Relaxed structures: HfIrGa5

The amount of Ge in HfIrGa5 was varied, by putting it in place of one Ga atom (12-fold site) in cells of 28, 14 and 7 atoms. In each cell the atoms and the lattice relaxed.

HfIrGa5 (P4/mmm), relaxed in PBEsol (GPAW):
{"group": "P4/mmm", "cell": {"a": 4.222, "c": 6.609}, "sites": [["Ga", "1c", 0.5, 0.5, 0], ["Ga", "4i", 0, 0.5, 0.2918], ["Hf", "1a", 0, 0, 0], ["Ir", "1b", 0, 0, 0.5]]}

HfIrGa5 (P4/mmm), relaxed in LAK (VASP):
{"group": "P4/mmm", "cell": {"a": 4.276, "c": 6.674}, "sites": [["Ga", "1c", 0.5, 0.5, 0], ["Ga", "4i", 0, 0.5, 0.2948], ["Hf", "1a", 0, 0, 0], ["Ir", "1b", 0, 0, 0.5]]}

Ge substituting for Ga (12-fold site) in HfIrGa5 (P4/mmm), 5% Ge, relaxed in r2SCAN (VASP):
{"group": "I4/mmm", "cell": {"a": 8.479, "c": 13.17}, "sites": [["Ga", "2a", 0, 0, 0], ["Ga", "4c", 0, 0.5, 0], ["Ga", "16n", 0, 0.2471, 0.1446], ["Ga", "16n", 0, 0.2543, 0.3522], ["Ge", "2b", 0, 0, 0.5], ["Hf", "8h", 0.2463, 0.2463, 0.5], ["Ir", "8f", 0.25, 0.25, 0.25]]}

Ge substituting for Ga (12-fold site) in HfIrGa5 (P4/mmm), 5% Ge, relaxed in PBEsol (GPAW):
{"group": "I4/mmm", "cell": {"a": 8.478, "c": 13.15}, "sites": [["Ga", "2a", 0, 0, 0], ["Ga", "4c", 0, 0.5, 0], ["Ga", "16n", 0, 0.248, 0.1451], ["Ga", "16n", 0, 0.2528, 0.3533], ["Ge", "2b", 0, 0, 0.5], ["Hf", "8h", 0.2492, 0.2492, 0.5], ["Ir", "8f", 0.25, 0.25, 0.25]]}

Ge substituting for Ga (12-fold site) in HfIrGa5 (P4/mmm), 10% Ge, relaxed in r2SCAN (VASP):
{"group": "I4/mmm", "cell": {"a": 6.016, "c": 13.131}, "sites": [["Ga", "2b", 0, 0, 0.5], ["Ga", "16m", 0.2477, 0.2477, 0.3536], ["Ge", "2a", 0, 0, 0], ["Hf", "4c", 0, 0.5, 0], ["Ir", "4d", 0, 0.5, 0.25]]}

Ge substituting for Ga (12-fold site) in HfIrGa5 (P4/mmm), 10% Ge, relaxed in PBEsol (GPAW):
{"group": "I4/mmm", "cell": {"a": 6.015, "c": 13.104}, "sites": [["Ga", "2b", 0, 0, 0.5], ["Ga", "16m", 0.2479, 0.2479, 0.354], ["Ge", "2a", 0, 0, 0], ["Hf", "4c", 0, 0.5, 0], ["Ir", "4d", 0, 0.5, 0.25]]}

Ge substituting for Ga (12-fold site) in HfIrGa5 (P4/mmm), 20% Ge, relaxed in r2SCAN (VASP):
7
Lattice="4.2751 0 0 0 4.2751 0 0 0 6.5362" pbc="T T T"
Hf 0 0 0
Ge 2.138 2.138 0
Ga 2.138 0 1.917
Ga 0 2.138 1.917
Ir 0 0 3.268
Ga 2.138 0 4.619
Ga 0 2.138 4.619

Ge substituting for Ga (12-fold site) in HfIrGa5 (P4/mmm), 20% Ge, relaxed in PBEsol (GPAW):
7
Lattice="4.2677 0 0 0 4.2677 0 0 0 6.5367" pbc="T T T"
Hf 0 0 0
Ge 2.134 2.134 0
Ga 2.134 0 1.912
Ga 0 2.134 1.912
Ir 0 0 3.268
Ga 2.134 0 4.624
Ga 0 2.134 4.624

Ge substituting for Ga (12-fold site) in HfIrGa5 (P4/mmm), 20% Ge, relaxed in LAK (VASP):
7
Lattice="4.3255 0 0 0 4.3255 0 0 0 6.5903" pbc="T T T"
Hf 0 0 0
Ge 2.163 2.163 0
Ga 2.163 0 1.938
Ga 0 2.163 1.938
Ir 0 0 3.295
Ga 2.163 0 4.652
Ga 0 2.163 4.652
